Relaxed structures from a DFT study of Mo on Hf's site in HfSiO4 (I41/amd)

They can include metastable forms and reference structures, such as a clean host or a free molecule. Learned potentials proposed many of the starting structures, and made any amorphous part.

A periodic cell (Hf15MoO64Si16, charge -4), relaxed in r2SCAN:
96
Lattice="6.5812 -6.5812 5.9708 6.5812 6.5812 5.9708 -6.5812 -6.5812 5.9708" pbc="T T T"
O -1.211 -1.672 2.686
O 1.272 -1.673 2.686
Si 0.03 -1.666 3.729
Hf 3.356 1.686 3.719
O 3.337 -0.418 4.118
O 3.349 -2.857 4.154
O 0.03 -2.886 4.803
O 0.03 -0.451 4.809
Si 3.336 -1.621 5.216
Hf 0.03 -4.963 5.271
O -4.467 -4.973 5.617
O 4.53 -4.977 5.618
O -2.063 -4.907 5.639
O 2.122 -4.904 5.641
O 4.544 1.592 5.633
O 2.108 1.641 5.655
Mo 6.609 -1.383 6.088
O 2.099 -1.653 6.27
O 4.529 -1.579 6.309
Si -3.277 -4.922 6.714
Si 3.339 -4.921 6.714
Hf 0.031 -1.72 6.74
Si 3.334 1.63 6.714
Hf 6.611 4.873 6.696
O 0.032 -6.133 7.054
O 0.026 -3.773 7.103
O 6.613 -3.845 7.105
O 6.613 -6.267 7.195
O 6.613 0.403 7.163
O 6.612 2.873 7.226
O -3.239 -6.14 7.787
O 3.295 -6.138 7.787
O -3.38 -3.693 7.758
O 3.452 -3.689 7.753
O 3.327 0.427 7.803
O 3.349 2.856 7.783
Hf -3.217 -8.228 8.21
Hf 3.278 -8.228 8.207
Si 6.612 -4.993 8.21
Hf 3.387 -1.646 8.211
Si 6.61 1.625 8.235
Si 0.039 -5.021 8.314
O -1.181 -8.308 8.594
O 1.245 -8.329 8.59
O -1.189 -1.655 8.617
O 1.25 -1.652 8.618
O 5.293 -1.641 8.8
O 7.932 -1.644 8.804
O 1.392 -4.529 9.145
O -1.321 -4.566 9.157
O 5.398 -4.973 9.308
O 7.827 -4.972 9.307
O 5.385 1.612 9.307
O 7.838 1.612 9.306
O 0.07 -6.347 9.443
Hf 3.287 -4.893 9.682
Si 0.03 -1.669 9.715
Si 6.611 -1.661 9.696
Hf 3.309 1.642 9.7
Hf 9.913 1.643 9.707
Si 0.036 -7.992 9.786
O 3.295 -9.44 10.124
O 3.3 -6.998 10.088
O 3.324 -2.858 10.149
O 3.276 -0.408 10.142
O 9.948 -0.407 10.14
O 9.907 -2.861 10.151
O 0.028 -9.567 10.666
O 6.61 -2.885 10.802
O 0.028 -2.829 10.844
O 0.031 -0.416 10.764
O 6.611 -0.448 10.804
Hf 0.03 -11.488 11.243
Si 3.304 -8.202 11.185
Hf 0.025 -5.269 11.19
Hf 6.612 -4.955 11.197
Si 3.317 -1.632 11.2
Si 9.909 -1.632 11.198
O 2.094 -4.989 11.599
O 4.53 -4.941 11.623
O 4.541 -8.231 12.241
O 2.114 -8.164 12.282
O 2.122 -1.638 12.297
O 4.538 -1.636 12.267
O 8.685 -1.636 12.262
O 11.101 -1.635 12.298
Si 3.304 -4.951 12.682
Hf 6.613 -1.666 12.719
O 6.611 -6.183 13.096
O 6.607 -3.763 13.084
O 3.31 -6.153 13.772
O 3.292 -3.727 13.754
Hf 3.256 -8.229 14.186
Si 6.611 -4.965 14.179
O 5.371 -4.969 15.219
O 7.851 -4.968 15.221

A periodic cell (Hf15MoO64Si16, charge -4, atomic moments summing to 1.9 μB), relaxed in r2SCAN:
96
Lattice="6.5812 -6.5812 5.9708 6.5812 6.5812 5.9708 -6.5812 -6.5812 5.9708" pbc="T T T"
O -1.203 -1.655 2.676
O 1.267 -1.658 2.676
Si 0.032 -1.66 3.729
Hf 3.341 1.675 3.722
O 3.346 -2.859 4.141
O 3.313 -0.421 4.132
O 0.027 -2.889 4.794
O 0.032 -0.441 4.798
Si 3.316 -1.634 5.223
Hf 0.026 -4.966 5.268
O -4.473 -4.95 5.621
O 4.523 -4.992 5.615
O -2.063 -4.928 5.635
O 2.117 -4.898 5.637
O 4.525 1.624 5.634
O 2.095 1.641 5.651
Mo 6.617 -1.479 6.157
O 2.063 -1.671 6.262
O 4.464 -1.603 6.345
Si -3.275 -4.926 6.712
Si 3.334 -4.924 6.711
Hf 0.03 -1.731 6.744
Si 3.318 1.632 6.716
Hf 6.609 4.907 6.713
O 0.054 -6.143 7.071
O 0.003 -3.791 7.107
O 6.598 -3.797 7.086
O 6.614 0.465 7.088
O 6.612 -6.225 7.186
O 6.61 2.905 7.221
O -3.255 -6.143 7.789
O 3.264 -6.137 7.793
O -3.327 -3.71 7.778
O 3.45 -3.701 7.759
O 3.308 0.43 7.803
O 3.34 2.854 7.787
Hf -3.21 -8.225 8.216
Hf 3.274 -8.233 8.209
Si 6.605 -4.947 8.196
Hf 3.391 -1.65 8.207
Si 6.609 1.631 8.209
Si 0.092 -5.036 8.321
O 1.253 -8.376 8.576
O -1.174 -8.215 8.599
O -1.192 -1.679 8.628
O 1.249 -1.651 8.63
O 7.924 -1.651 8.803
O 5.297 -1.626 8.808
O -1.276 -4.677 9.217
O 1.385 -4.414 9.155
O 5.393 -4.95 9.298
O 7.822 -4.939 9.295
O 5.386 1.604 9.292
O 7.83 1.608 9.293
O 0.303 -6.337 9.501
Hf 3.281 -4.89 9.681
Si 0.029 -1.691 9.719
Si 6.611 -1.657 9.709
Hf 3.308 1.638 9.699
Hf 9.906 1.635 9.7
Si 0.069 -7.997 9.798
O 3.317 -9.444 10.119
O 3.303 -7.004 10.091
O 3.274 -0.406 10.149
O 9.937 -0.415 10.137
O 3.341 -2.859 10.156
O 9.919 -2.87 10.152
O -0.048 -9.607 10.582
O 0.001 -2.871 10.846
O 6.604 -2.885 10.812
O 0.029 -0.452 10.783
O 6.617 -0.444 10.814
Hf 0.021 -11.472 11.211
Si 3.327 -8.212 11.19
Hf 0.006 -5.115 11.15
Hf 6.599 -4.953 11.193
Si 3.32 -1.632 11.203
Si 9.909 -1.638 11.196
O 2.087 -4.971 11.588
O 4.52 -4.952 11.614
O 4.578 -8.23 12.233
O 2.182 -8.195 12.317
O 2.115 -1.645 12.292
O 4.537 -1.633 12.278
O 8.687 -1.645 12.261
O 11.102 -1.63 12.298
Si 3.296 -4.95 12.677
Hf 6.616 -1.669 12.73
O 6.61 -6.193 13.085
O 6.58 -3.772 13.094
O 3.301 -3.725 13.749
O 3.305 -6.149 13.768
Hf 3.254 -8.23 14.179
Si 6.602 -4.985 14.175
O 5.361 -5.025 15.212
O 7.841 -4.996 15.22

A periodic cell (Hf15MoO64Si16, charge -3, atomic moments summing to 1 μB), relaxed in r2SCAN:
96
Lattice="6.5812 -6.5812 5.9708 6.5812 6.5812 5.9708 -6.5812 -6.5812 5.9708" pbc="T T T"
O -1.194 -1.655 2.658
O 1.256 -1.658 2.658
Si 0.031 -1.666 3.727
Hf 3.336 1.68 3.712
O 3.315 -2.869 4.135
O 3.343 -0.424 4.142
O 0.03 -2.904 4.778
O 0.032 -0.441 4.784
Si 3.309 -1.649 5.225
Hf 0.03 -4.978 5.266
O -4.467 -4.959 5.622
O 4.527 -4.967 5.623
O -2.049 -4.928 5.624
O 2.111 -4.924 5.62
O 2.108 1.634 5.631
O 4.538 1.646 5.618
Mo 6.612 -1.67 6.24
O 2.056 -1.661 6.261
O 4.449 -1.666 6.361
Si -3.264 -4.929 6.707
Si 3.324 -4.929 6.707
Hf 0.03 -1.736 6.731
Si 3.326 1.633 6.704
Hf 6.613 4.95 6.746
O 6.614 0.419 6.938
O 6.609 -3.734 7.047
O 0.037 -6.161 7.14
O 0.03 -3.8 7.11
O 6.614 -6.165 7.164
O 6.611 2.855 7.156
O -3.221 -6.142 7.794
O 3.272 -6.14 7.797
O -3.322 -3.714 7.776
O 3.387 -3.715 7.775
O 3.317 0.422 7.782
O 3.331 2.851 7.781
Si 6.613 1.549 8.14
Hf -3.204 -8.23 8.221
Hf 3.264 -8.231 8.224
Si 6.612 -4.887 8.18
Hf 3.39 -1.655 8.213
Si 0.036 -5.029 8.342
O -1.187 -8.275 8.629
O 1.249 -8.29 8.627
O -1.192 -1.65 8.628
O 1.254 -1.648 8.628
O 5.316 -1.618 8.799
O 7.909 -1.623 8.8
O -1.276 -4.535 9.226
O 1.336 -4.508 9.227
O 5.394 1.549 9.235
O 7.83 1.55 9.236
O 5.395 -4.907 9.271
O 7.826 -4.903 9.273
O 0.053 -6.343 9.722
Hf 3.303 -4.9 9.687
Si 0.031 -1.633 9.696
Si 6.612 -1.65 9.734
Hf 3.321 1.629 9.689
Hf 9.903 1.63 9.685
Si 0.033 -8.039 9.85
O 3.331 -9.45 10.107
O 3.297 -7.005 10.112
O 3.282 -0.41 10.145
O 9.94 -0.412 10.143
O 3.333 -2.859 10.152
O 9.899 -2.86 10.153
O 0.022 -9.631 10.57
O 6.61 -2.882 10.824
O 0.025 -2.801 10.843
O 0.032 -0.427 10.785
O 6.613 -0.445 10.851
Hf 0.033 -4.836 11.131
Hf 0.031 -11.503 11.184
Si 3.333 -8.23 11.196
Hf 6.61 -4.946 11.182
Si 3.322 -1.633 11.206
Si 9.903 -1.633 11.207
O 4.535 -4.951 11.601
O 2.105 -4.931 11.589
O 4.587 -8.24 12.231
O 2.193 -8.25 12.331
O 2.108 -1.64 12.288
O 4.535 -1.64 12.289
O 8.688 -1.644 12.288
O 11.114 -1.633 12.291
Si 3.317 -4.948 12.675
Hf 6.612 -1.673 12.771
O 6.614 -6.196 13.07
O 6.609 -3.773 13.099
O 3.323 -6.16 13.752
O 3.317 -3.729 13.752
Hf 3.253 -8.236 14.18
Si 6.612 -4.995 14.167
O 5.376 -5.032 15.216
O 7.849 -5.026 15.215

A periodic cell (Hf41MoO168Si42, charge +2), relaxed in r2SCAN:
252
Lattice="-13.1625 0 5.9708 -6.5812 -13.1625 0 3.2906 3.2906 14.927" pbc="T T T"
O -4.648 -8.226 0.309
Si -3.299 -4.943 0.746
O -6.581 -12.64 1.134
O -6.581 -10.161 1.184
O -9.874 -12.724 1.829
O -3.312 -6.172 1.815
O -3.289 -3.729 1.827
Si -6.581 -11.46 2.248
Si -6.581 -4.993 2.247
Hf -3.29 -1.645 2.235
O -7.756 -8.227 2.563
O -5.412 -8.226 2.562
O -5.37 -1.668 2.644
O -1.211 -1.622 2.643
O -11.943 -11.505 3.321
O -7.803 -11.475 3.304
O -7.802 -4.979 3.304
O -5.36 -4.976 3.304
Hf -9.876 -11.525 3.735
Si -6.584 -8.226 3.722
Hf -9.875 -4.928 3.734
Hf -3.284 -4.927 3.733
Si -6.582 -1.657 3.731
O -9.857 -9.432 4.138
O -9.857 -7.02 4.137
O -3.31 -7.02 4.135
O -9.87 -2.862 4.146
O -3.288 -2.859 4.138
O -3.292 -0.429 4.139
O -13.192 -9.442 4.819
O -6.584 -9.441 4.782
O -13.192 -7.018 4.818
O -6.584 -7.01 4.782
O -6.584 -2.876 4.806
O -6.582 -0.436 4.805
O 0.002 -0.413 4.805
Hf -13.167 -11.524 5.228
Hf -6.581 -11.518 5.232
Si -9.87 -8.225 5.235
Hf -13.167 -4.937 5.227
Hf -6.58 -4.934 5.231
Si -9.873 -1.643 5.225
Si -3.29 -1.645 5.223
O -17.69 -11.496 5.648
O -15.249 -11.517 5.633
O -11.088 -11.507 5.634
O -8.657 -11.515 5.63
O -11.089 -4.944 5.634
O -8.656 -4.937 5.631
O -4.505 -4.936 5.629
O -2.074 -4.94 5.629
O -15.331 -8.225 6.33
O -11.098 -8.225 6.297
O -8.652 -8.224 6.307
O -4.517 -8.227 6.303
O -11.093 -1.634 6.302
O -8.656 -1.642 6.305
O -4.508 -1.647 6.3
O -2.073 -1.642 6.301
Si -16.461 -11.509 6.717
Si -9.871 -11.513 6.717
Hf -13.164 -8.227 6.709
Hf -6.581 -8.226 6.728
Si -9.871 -4.937 6.716
Si -3.289 -4.937 6.712
Hf -13.161 -1.646 6.729
Hf -6.579 -1.646 6.721
O -13.175 -10.295 7.13
O -6.581 -10.299 7.122
O -13.174 -6.152 7.127
O -6.577 -6.152 7.122
O -13.164 -3.715 7.132
O -6.577 -3.723 7.129
O -6.582 0.434 7.125
O 0.002 0.432 7.128
O -16.475 -10.278 7.784
O -9.87 -10.296 7.795
O -9.87 -6.153 7.796
O -3.291 -6.151 7.795
O -9.874 -3.717 7.792
O -3.287 -3.723 7.795
O -9.873 0.442 7.801
O -3.291 0.432 7.795
Si -13.164 -11.514 8.209
Si -6.58 -11.514 8.21
Hf -16.407 -8.226 8.247
Hf -9.868 -8.224 8.218
Hf -3.288 -8.228 8.21
Si -13.163 -4.935 8.21
Si -6.578 -4.938 8.209
Hf -9.867 -1.643 8.208
Hf -3.288 -1.643 8.202
O -14.371 -8.224 8.624
O -11.946 -8.223 8.612
O -7.791 -8.225 8.625
O -5.364 -8.223 8.624
O -11.95 -1.622 8.612
O -7.794 -1.642 8.623
O -5.361 -1.647 8.622
O -1.215 -1.648 8.622
O -18.523 -11.474 9.277
O -14.383 -11.508 9.287
O -11.948 -11.514 9.289
O -14.383 -4.943 9.285
O -11.947 -4.934 9.29
O -7.794 -4.939 9.289
O -5.363 -4.939 9.296
O 1.217 1.647 9.29
O -1.215 1.651 9.29
Hf -16.448 -11.525 9.706
Hf -9.871 -11.514 9.7
Si -13.147 -8.223 9.707
Si -6.577 -8.224 9.708
Hf -9.871 -4.935 9.697
Hf -3.29 -4.936 9.689
Si -13.161 -1.634 9.702
Si -6.577 -1.645 9.702
Si 0.001 -1.648 9.702
O -16.471 -9.432 10.106
O -9.874 -9.439 10.116
O -9.871 -7.007 10.117
O -3.288 -7.001 10.116
O -9.873 -2.86 10.11
O -3.288 -2.872 10.115
O -9.875 -0.428 10.116
O -3.289 -0.43 10.117
O -13.158 -9.44 10.782
O -6.573 -9.439 10.79
O -13.158 -7.007 10.782
O -6.578 -7.009 10.791
O -13.162 -2.853 10.776
O -6.577 -2.862 10.786
O -6.575 -0.43 10.785
O -0.004 -0.433 10.787
Hf -13.159 -11.514 11.195
Si -16.46 -8.226 11.204
Si -9.872 -8.223 11.197
Si -3.289 -8.221 11.186
Hf -13.157 -4.933 11.197
Hf -6.582 -4.936 11.188
Si -3.289 -1.651 11.184
Si -9.874 -1.648 11.195
Hf 0.001 1.646 11.19
O -17.668 -11.515 11.603
O -15.237 -11.512 11.605
O -11.078 -4.934 11.611
O -8.639 -4.934 11.613
O -4.506 -4.935 11.637
O -2.076 -4.937 11.638
O -4.505 1.648 11.609
O 2.073 1.638 11.609
O -2.07 1.652 11.61
O -15.239 -8.226 12.273
O -11.084 -8.222 12.282
O -8.653 -8.224 12.277
O -4.495 -8.208 12.284
O -4.496 -1.664 12.283
O -2.084 -1.664 12.283
O -11.087 -1.649 12.278
O -8.654 -1.649 12.273
Si -16.452 -11.516 12.687
Hf -13.161 -8.225 12.691
Hf -6.587 -8.231 12.687
Si -9.859 -4.934 12.687
Si -3.292 -4.936 12.698
Hf -13.162 -1.646 12.691
Hf -6.589 -1.641 12.685
Hf 0.008 -1.641 12.684
Si -3.288 1.662 12.684
O -13.159 -10.302 13.102
O -6.571 -10.299 13.106
O -13.162 -6.152 13.101
O -6.54 -6.157 13.117
O -13.163 -3.72 13.099
O -6.54 -3.715 13.115
O -6.571 0.424 13.103
O -0.008 0.425 13.105
O -16.455 -10.3 13.768
O -9.867 -10.3 13.778
O -9.846 -6.146 13.776
O -9.846 -3.725 13.777
O -9.867 0.429 13.767
O -3.288 0.437 13.765
O -3.292 -6.108 13.857
O -3.291 -3.765 13.857
Hf -3.29 -8.276 14.144
Hf -3.291 -1.597 14.144
Hf -9.869 -8.226 14.183
Si -13.161 -4.936 14.179
Si -6.526 -4.936 14.173
Hf -9.87 -1.643 14.181
Si -6.577 1.643 14.181
Si 0.001 1.644 14.182
O -14.377 -8.225 14.593
O -11.941 -8.224 14.599
O -7.785 -8.225 14.591
O -5.343 -8.205 14.606
O -5.343 -1.668 14.605
O -1.237 -1.668 14.604
O -11.942 -1.649 14.597
O -7.785 -1.65 14.59
O -5.226 -4.936 15.236
O -14.372 -4.936 15.27
O -11.939 -4.937 15.257
O -7.705 -4.937 15.288
O -7.793 1.641 15.263
O -5.359 1.634 15.261
O -1.217 1.637 15.262
O 1.219 1.652 15.262
Si -13.162 -8.227 15.674
Si -6.573 -8.219 15.674
Hf -9.873 -4.938 15.657
Mo -3.293 -4.936 15.673
Si -6.573 -1.656 15.673
Hf -9.871 1.642 15.671
Hf -3.29 1.647 15.684
O -16.451 -9.442 16.09
O -9.866 -9.448 16.092
O -9.86 -7.008 16.087
O -3.291 -3.001 16.111
O -9.86 -2.873 16.088
O -3.29 -0.522 16.061
O -9.866 -0.436 16.085
O -6.56 -6.99 16.744
O -6.56 -2.885 16.742
O -13.164 -9.443 16.756
O -13.163 -7.011 16.759
O -13.162 -2.864 16.758
O -6.581 -0.444 16.758
Si -9.868 -8.226 17.167
Hf -13.167 -4.938 17.159
Hf -6.633 -4.937 17.204
Si -9.868 -1.653 17.165
Hf -6.584 1.64 17.162
O -11.105 -4.939 17.575
O -8.673 -4.939 17.587
O -8.655 1.637 17.581
O -4.503 1.623 17.571
O -11.087 -8.225 18.245
O -11.086 -1.651 18.245
O -8.653 -1.662 18.247
O -15.245 -8.21 18.255
Hf -13.155 -8.233 18.656
Si -9.901 -4.94 18.663
Si -9.873 1.628 18.655
O -13.204 -6.157 19.086
O -13.204 -3.716 19.085
O -6.587 2.864 19.071
O -9.873 0.424 19.746
O -9.873 2.852 19.736
Si -13.221 -4.936 20.143
O -11.958 -1.647 20.56

A periodic cell (Hf41MoO168Si42, atomic moments summing to 1.9 μB), relaxed in r2SCAN:
252
Lattice="-13.1625 0 5.9708 -6.5812 -13.1625 0 3.2906 3.2906 14.927" pbc="T T T"
O -4.447 -8.226 0.342
Si -3.287 -4.937 0.745
O -6.573 -10.257 1.131
O -6.581 -12.696 1.157
O -9.869 -12.738 1.825
O -3.284 -6.154 1.825
O -3.288 -3.72 1.825
Si -6.579 -11.468 2.231
Si -6.579 -4.985 2.231
Hf -3.288 -1.642 2.24
O -5.461 -8.227 2.568
O -1.212 -1.634 2.65
O -5.364 -1.656 2.651
O -7.95 -8.225 2.855
O -11.95 -11.53 3.324
O -7.794 -11.481 3.313
O -7.794 -4.972 3.313
O -5.361 -4.955 3.308
Hf -9.875 -11.506 3.732
Si -6.624 -8.226 3.729
Hf -9.875 -4.947 3.733
Hf -3.29 -4.934 3.728
Si -6.58 -1.654 3.733
O -3.319 -7.015 4.137
O -9.868 -2.864 4.145
O -3.287 -2.861 4.143
O -3.287 -0.427 4.143
O -9.944 -9.46 4.175
O -9.945 -6.993 4.175
O -13.158 -9.445 4.814
O -6.529 -9.439 4.821
O -13.158 -7.011 4.813
O -6.528 -7.012 4.821
O -6.58 -2.872 4.809
O -6.582 -0.437 4.812
O 0.002 -0.419 4.809
Hf -13.158 -11.52 5.226
Hf -6.578 -11.503 5.223
Si -9.889 -8.226 5.228
Hf -13.157 -4.935 5.226
Hf -6.578 -4.948 5.223
Si -9.87 -1.648 5.225
Si -3.288 -1.643 5.223
O -17.667 -11.51 5.637
O -15.235 -11.52 5.636
O -11.09 -11.535 5.646
O -8.653 -11.515 5.636
O -11.09 -4.918 5.647
O -8.652 -4.938 5.637
O -4.503 -4.93 5.633
O -2.07 -4.94 5.633
O -15.214 -8.226 6.306
O -11.086 -8.227 6.333
O -8.654 -8.226 6.291
O -4.498 -8.227 6.322
O -11.087 -1.641 6.305
O -8.654 -1.647 6.306
O -4.504 -1.646 6.304
O -2.072 -1.643 6.303
Si -16.45 -11.516 6.717
Si -9.869 -11.518 6.718
Hf -13.151 -8.226 6.726
Hf -6.577 -8.225 6.712
Si -9.868 -4.933 6.718
Si -3.286 -4.935 6.711
Hf -13.161 -1.638 6.724
Hf -6.579 -1.649 6.718
O -13.161 -10.303 7.133
O -6.58 -10.299 7.133
O -6.578 -6.152 7.133
O -13.16 -6.148 7.132
O -13.164 -3.712 7.134
O -6.577 -3.72 7.132
O -6.583 0.425 7.133
O 0.003 0.431 7.131
O -16.447 -10.299 7.797
O -9.868 -10.303 7.799
O -3.285 -6.151 7.793
O -9.868 -6.149 7.8
O -9.865 -3.718 7.8
O -3.284 -3.719 7.792
O -9.871 0.431 7.797
O -3.284 0.428 7.8
Si -13.162 -11.52 8.211
Hf -16.461 -8.226 8.21
Hf -9.869 -8.226 8.212
Hf -3.291 -8.228 8.209
Si -13.16 -4.931 8.211
Si -6.577 -4.935 8.213
Hf -9.867 -1.645 8.211
Hf -3.288 -1.643 8.209
Si 0.002 1.647 8.211
O -14.387 -8.227 8.63
O -11.948 -8.226 8.633
O -7.796 -8.225 8.623
O -5.362 -8.223 8.628
O -11.944 -1.635 8.621
O -7.794 -1.647 8.626
O -5.36 -1.648 8.625
O -1.214 -1.644 8.621
O -18.524 -11.497 9.28
O -14.378 -11.518 9.292
O -11.945 -11.52 9.292
O -14.377 -4.935 9.29
O -11.943 -4.931 9.291
O -7.793 -4.934 9.294
O -5.359 -4.935 9.291
O -1.214 1.645 9.292
O 1.219 1.646 9.292
Hf -16.453 -11.517 9.701
Si -13.167 -8.227 9.707
Si -6.581 -8.224 9.704
Hf -9.866 -4.936 9.703
Hf -3.284 -4.936 9.684
Si -13.159 -1.636 9.703
Si -6.577 -1.648 9.705
Si 0.002 -1.643 9.701
Hf -3.288 1.646 9.704
O -16.481 -9.437 10.108
O -9.87 -9.444 10.118
O -9.869 -7.009 10.118
O -3.284 -7.007 10.115
O -9.87 -2.861 10.116
O -3.284 -2.865 10.114
O -9.869 -0.428 10.116
O -3.288 -0.43 10.119
O -13.164 -9.444 10.786
O -6.578 -9.44 10.786
O -13.164 -7.009 10.784
O -6.579 -7.008 10.787
O -13.16 -2.855 10.78
O -6.576 -2.864 10.787
O -6.575 -0.432 10.786
O 0 -0.427 10.782
Si -16.461 -8.226 11.196
Si -9.869 -8.226 11.197
Si -3.287 -8.223 11.195
Hf -13.156 -4.933 11.194
Hf -6.579 -4.936 11.205
Si -9.868 -1.645 11.196
Si -3.286 -1.649 11.195
Hf -6.579 1.643 11.197
Hf 0.002 1.649 11.196
O -17.666 -11.521 11.606
O -15.235 -11.511 11.608
O -11.08 -4.935 11.609
O -8.646 -4.935 11.614
O -4.494 -4.936 11.601
O -2.058 -4.935 11.598
O -4.504 1.642 11.611
O -2.072 1.644 11.611
O 2.076 1.648 11.611
O -15.235 -8.226 12.265
O -11.086 -8.228 12.276
O -8.653 -8.225 12.277
O -4.5 -8.216 12.281
O -4.499 -1.656 12.281
O -2.072 -1.655 12.279
O -11.085 -1.643 12.275
O -8.651 -1.648 12.275
Hf -13.16 -8.227 12.687
Hf -6.58 -8.221 12.693
Si -9.865 -4.936 12.692
Si -3.275 -4.936 12.66
Hf -6.579 -1.651 12.693
Hf -13.159 -1.64 12.687
Hf 0.007 -1.643 12.685
Si -9.87 1.645 12.688
Si -3.288 1.647 12.69
O -13.16 -10.303 13.102
O -6.578 -10.299 13.103
O -13.155 -6.152 13.099
O -6.545 -6.148 13.111
O -13.156 -3.717 13.097
O -6.545 -3.724 13.111
O -6.578 0.426 13.102
O 0.002 0.43 13.102
O -16.451 -10.302 13.769
O -9.869 -10.303 13.772
O -9.867 -6.154 13.769
O -3.27 -6.133 13.772
O -9.867 -3.719 13.769
O -3.272 -3.739 13.771
O -9.867 0.428 13.768
O -3.287 0.428 13.771
Hf -9.869 -8.228 14.182
Hf -3.291 -8.24 14.183
Si -13.151 -4.934 14.177
Si -6.532 -4.936 14.206
Hf -9.868 -1.647 14.182
Hf -3.29 -1.632 14.182
Si -6.578 1.643 14.182
Si 0.002 1.646 14.182
O -14.378 -8.228 14.589
O -11.944 -8.23 14.593
O -7.794 -8.228 14.593
O -5.363 -8.225 14.597
O -1.213 -1.652 14.592
O -11.943 -1.642 14.593
O -7.793 -1.644 14.593
O -5.362 -1.646 14.597
O -14.37 -4.934 15.253
O -11.935 -4.935 15.258
O -7.78 -4.936 15.251
O -5.337 -4.936 15.313
O -7.795 1.644 15.262
O -5.361 1.641 15.261
O -1.216 1.641 15.261
O 1.219 1.649 15.262
Mo -3.18 -4.936 15.538
Si -13.162 -8.229 15.671
Si -6.581 -8.226 15.678
Hf -9.849 -4.938 15.674
Si -6.58 -1.646 15.678
Hf -9.87 1.645 15.674
Hf -3.289 1.637 15.68
O -9.87 -9.451 16.087
O -16.449 -9.442 16.09
O -9.87 -7.017 16.086
O -9.869 -2.859 16.086
O -3.281 -2.905 16.058
O -3.291 -0.466 16.083
O -9.871 -0.427 16.087
O -13.163 -7.012 16.748
O -13.16 -2.86 16.749
O -13.164 -9.445 16.752
O -6.595 -7.018 16.764
O -6.595 -2.854 16.763
O -6.578 -0.425 16.753
Si -9.871 -8.233 17.166
Hf -13.142 -4.936 17.153
Hf -6.573 -4.936 17.179
Si -9.87 -1.644 17.166
Hf -6.58 1.641 17.168
O -11.085 -4.937 17.58
O -8.665 -4.937 17.568
O -8.654 1.647 17.582
O -4.503 1.635 17.577
O -15.236 -8.218 18.25
O -11.089 -8.231 18.244
O -11.088 -1.643 18.245
O -8.659 -1.634 18.251
Hf -13.157 -8.23 18.656
Si -9.866 -4.937 18.66
Si -9.87 1.644 18.661
O -13.145 -6.153 19.065
O -13.145 -3.719 19.065
O -6.579 2.861 19.073
O -9.873 0.433 19.745
O -9.869 2.863 19.743
Si -13.121 -4.936 20.138
O -11.944 -1.643 20.563
